Computed properties of CsGeClI2 (P4/mmm)

The starting structure is that of CsPbI2Br (P4/mmm), with Br replaced by Cl and Pb replaced by Ge.

The geometry is from PBEsol (GPAW, 600 eV cutoff) under symmetry constraints. Single-point runs followed with G0W0@PBE (VASP). Values from the machine-learned potential PET-MAD-S 1.6 follow a separate relaxation.

Computing times, on virtual CPUs of a shared server
Method | k-points | One run
PBEsol (GPAW) | 4×4×5 | 66 s on 2 CPUs
r2SCAN (VASP) | 4×4×5 | not given
G0W0@PBE (VASP) | 2×2×2 | not given
PET-MAD-S 1.6 | n/a | under 1 s on 1 CPU
One run is the wall time to compute the 5-atom cell from scratch, at fixed geometry with those k-points, plus any analysis of its bands, orbitals and charges, which differs between methods.

A machine-learned potential finds that this structure, once disturbed, distorts and gains at least 39 meV per atom. The G0W0@PBE gap is rough, as its k-mesh is coarse. Spin-orbit coupling is left out of the properties listed below, though the crystal holds I. The formation energy's elemental references include the I2 molecule.

data_CsGeClI2
_symmetry_space_group_name_H-M 'P4/mmm'
_symmetry_Int_Tables_number 123
_cell_length_a 5.92
_cell_length_b 5.92
_cell_length_c 5.176
_cell_angle_alpha 90
_cell_angle_beta 90
_cell_angle_gamma 90
loop_
_atom_site_label
_atom_site_fract_x
_atom_site_fract_y
_atom_site_fract_z
Cl1 0 0 0.5
Ge1 0 0 0
I1 0 0.5 0
Cs1 0.5 0.5 0.5

Property | PBEsol | G0W0@PBE | PET-MAD-S 1.6
Band gap (eV) | 0.23 | 0.71 | n/a
Formation energy (eV/atom) | −1.143 | n/a | −1.203
Volume per atom (Å³) | 36.28 | n/a | 37.56
Bulk modulus (GPa) | 25 | n/a | 21
Shear modulus (GPa) | 14 | n/a | 12
Debye temperature from elasticity (K) | 175 | n/a | 166

The PBEsol gap is so narrow that the bands may be crossed or inverted.

At 0 K, PBEsol finds it unstable, with imaginary vibration at the zone centre (down to 133i cm⁻¹).